Relaxed structures: ZrTiN2

Films of ZrTiN2 with (11-20) faces were cut to different thicknesses. Each has the bulk's composition, and bare surfaces. Indices refer to the conventional cell of the ordered crystal (R-3m). On the cubic axes of the simpler crystal in which Ti and Zr aren't told apart, (11-20) is of the type {110}. The in-plane lattice was held at the bulk's, and all atoms relaxed.

The (11-20) surface of ZrTiN2 (R-3m), 4.7 Å film, relaxed in r2SCAN (VASP):
12
Lattice="5.4044 -0.0008 0 -1.8145 5.1126 0 0 0 16.1078" pbc="T T F"
N 0.796 1.284 6.539
N 2.794 3.828 6.539
Zr 2.702 0 6.558
Ti -0.907 2.556 6.73
Ti 0 0 8.054
N 3.649 1.258 8.054
Zr 1.795 2.556 8.054
N -0.06 3.853 8.054
Ti -0.907 2.556 9.378
Zr 2.702 0 9.55
N 0.796 1.284 9.568
N 2.794 3.828 9.568

The (11-20) surface of ZrTiN2 (R-3m), 6.2 Å film, relaxed in r2SCAN (VASP):
16
Lattice="5.4044 -0.0008 0 -1.8145 5.1126 0 0 0 17.6617" pbc="T T F"
Zr 2.702 0 6.528
N 0.811 1.277 6.554
N 2.779 3.835 6.554
Ti -0.907 2.556 6.76
Ti 0 0 7.906
N 3.665 1.28 7.995
Zr 1.795 2.556 8.015
N -0.076 3.832 7.995
Zr 2.702 0 9.647
N 0.832 1.276 9.667
N 2.758 3.836 9.667
Ti -0.907 2.556 9.755
Ti 0 0 10.902
N 3.686 1.279 11.108
Zr 1.795 2.556 11.133
N -0.096 3.833 11.108

The (11-20) surface of ZrTiN2 (R-3m), 7.8 Å film, relaxed in r2SCAN (VASP):
20
Lattice="5.4044 -0.0008 0 -1.8145 5.1126 0 0 0 19.2156" pbc="T T F"
Zr 2.702 0 6.527
N 0.809 1.272 6.546
N 2.781 3.84 6.546
Ti -0.907 2.556 6.755
Ti 0 0 7.896
N 3.665 1.281 8.01
Zr 1.795 2.556 7.952
N -0.075 3.831 8.01
Zr 2.702 0 9.608
N 0.821 1.271 9.608
Ti -0.907 2.556 9.608
N 2.768 3.841 9.608
N 3.665 1.281 11.206
N -0.075 3.831 11.206
Ti 0 0 11.32
Zr 1.795 2.556 11.264
Ti -0.907 2.556 12.461
Zr 2.702 0 12.688
N 0.809 1.272 12.669
N 2.781 3.84 12.669

The (11-20) surface of ZrTiN2 (R-3m), 9.3 Å film, relaxed in r2SCAN (VASP):
24
Lattice="5.4044 -0.0008 0 -1.8145 5.1126 0 0 0 20.7695" pbc="T T F"
Zr 2.702 0 6.535
N 0.8 1.28 6.535
N 2.79 3.832 6.535
Ti -0.907 2.556 6.732
Ti 0 0 7.908
N 3.666 1.285 8.013
Zr 1.795 2.556 7.955
N -0.077 3.827 8.013
Zr 2.702 0 9.571
N 0.827 1.256 9.614
Ti -0.907 2.556 9.581
N 2.763 3.855 9.614
Ti 0 0 11.188
N 3.67 1.299 11.155
Zr 1.795 2.556 11.198
N -0.08 3.813 11.155
Zr 2.702 0 12.814
N 0.831 1.27 12.756
N 2.759 3.841 12.756
Ti -0.907 2.556 12.862
Ti 0 0 14.037
N 3.697 1.276 14.234
Zr 1.795 2.556 14.234
N -0.107 3.836 14.234
